Computed properties of WVSe4 (P-6m2)

WVSe4 was derived from WVS4 (P-6m2; itself made from WS2 by substitution) by replacing S by Se.

Structure relaxed by PBE+D3(BJ) in the program VASP. Also run on that structure: r2SCAN (our DFT code) and LDA (our DFT code).

Computing times, on virtual CPUs of a shared Intel Xeon (Granite Rapids) server
Method | k-points | One run
PBE+D3(BJ) (VASP) | 15×15×4 | not given
LDA (our DFT code) | 15×15×4 | 2.9 min on 2 CPUs
r2SCAN (our DFT code) | 15×15×4 | 4.6 min on 2 CPUs
HSE06 (our DFT code) | 8×8×2 | 2.7 min on 6 CPUs
One run is the wall time to compute the 6-atom cell from scratch, at fixed geometry with those k-points, plus any analysis of its bands, orbitals and charges, which differs between methods.

The density of states is a broadened average over interpolated bands, and can be 20% or more from the value at the Fermi level itself. The spins were started parallel, and another order may lie lower.

Property | PBE+D3(BJ) | r2SCAN | LDA
Formation energy (eV/atom) | −0.624 | n/a | n/a
Spin moment per atom (μB) | 0.15 | 0.16 | 0.10
Volume per atom (Å³) | 19.57 | n/a | n/a
Density of states at E_F (states/eV per atom) | 0.26 | 0.09 | 0.43

It has no band gap in PBE+D3(BJ), and the states at the Fermi level are mainly V d.

Hexagonal, P-6m2 (No. 187), with a = 3.285 Å, c = 12.558 Å
Se 2i (2/3, 1/3, 0.3659), 2g (0, 0, 0.1271)
V 1e (2/3, 1/3, 0)
W 1b (0, 0, 1/2)